Computed properties of Li4In2GaAs (R-3m)

Li4In2GaAs was derived from Li4In2GaBi (R-3m; itself made from Li2InPb by substitution) by replacing Bi by As.

Method
PBEsol: plane-wave DFT (GPAW), gave the structure
MACE-MPA-0: machine-learned potential, relaxed for itself

Computing times, on virtual CPUs of a shared server
Method | k-points | One run
PBEsol (GPAW) | 9×9×9 | 2.5 min on 4 CPUs
MACE-MPA-0 | n/a | under 1 s on 1 CPU
One run is the wall time to compute the 8-atom cell from scratch, at fixed geometry with those k-points, plus any analysis of its bands, orbitals and charges, which differs between methods.

A machine-learned potential finds that this structure, once disturbed, distorts and gains at least 17 meV per atom. The density of states is a broadened average over interpolated bands, and can be 20% or more from the value at the Fermi level itself. In a related crystal, the density of states at E_F still moved on a denser k-mesh. The k-mesh alone can make changes of about 3% in the density of states, so its trend here is hardly resolved.

Properties
Property | PBEsol | MACE-MPA-0
Formation energy (eV/atom) | −0.327 | −0.322
Volume per atom (Å³) | 17.23 | 17.91
Bulk modulus (GPa) | n/a | 38
Density of states at E_F (states/eV per atom) | 0.31 | n/a

It has no band gap in PBEsol.

Stability
At 0 K, MACE-MPA-0 finds it unstable, with imaginary vibration in a supercell of 64 atoms (down to 62i cm⁻¹).

Structure
The crystal is trigonal, R-3m (No. 166, hexagonal axes), with a = 4.593 Å, c = 22.637 Å. Its sites are Li 6c (0, 0, 0.3704), 6c (0, 0, 0.1176); Ga 3b (0, 0, 1/2); In 6c (0, 0, 0.2399); As 3a (0, 0, 0).